Relaxed structures: CaBr2

Hydrostatic pressure was applied to CaBr2. The atoms and the lattice relaxed at each pressure.

CaBr2 (P42/mnm), relaxed in PBE (SIESTA):
{"group": "P4_2/mnm", "cell": {"a": 6.83, "c": 4.436}, "sites": [["Br", "4f", 0.1964, 0.8036, 0.5], ["Ca", "2a", 0, 0, 0]]}

CaBr2 (P42/mnm), at 1 GPa, relaxed in r2SCAN (VASP):
{"group": "P4_2/mnm", "cell": {"a": 6.737, "c": 4.327}, "sites": [["Br", "4f", 0.1988, 0.8012, 0.5], ["Ca", "2a", 0, 0, 0]]}

CaBr2 (P42/mnm), at 1 GPa, relaxed in PBE (SIESTA):
{"group": "P4_2/mnm", "cell": {"a": 6.745, "c": 4.395}, "sites": [["Br", "4f", 0.1972, 0.8028, 0.5], ["Ca", "2a", 0, 0, 0]]}

CaBr2 (P42/mnm), at 2 GPa, relaxed in r2SCAN (VASP):
{"group": "P4_2/mnm", "cell": {"a": 6.672, "c": 4.29}, "sites": [["Br", "4f", 0.1993, 0.8007, 0.5], ["Ca", "2a", 0, 0, 0]]}

CaBr2 (P42/mnm), at 2 GPa, relaxed in PBE (SIESTA):
{"group": "P4_2/mnm", "cell": {"a": 6.675, "c": 4.357}, "sites": [["Br", "4f", 0.1978, 0.8022, 0.5], ["Ca", "2a", 0, 0, 0]]}

CaBr2 (P42/mnm), at 3 GPa, relaxed in r2SCAN (VASP):
{"group": "P4_2/mnm", "cell": {"a": 6.616, "c": 4.257}, "sites": [["Br", "4f", 0.1998, 0.8002, 0.5], ["Ca", "2a", 0, 0, 0]]}

CaBr2 (P42/mnm), at 3 GPa, relaxed in PBE (SIESTA):
{"group": "P4_2/mnm", "cell": {"a": 6.614, "c": 4.322}, "sites": [["Br", "4f", 0.1983, 0.8017, 0.5], ["Ca", "2a", 0, 0, 0]]}
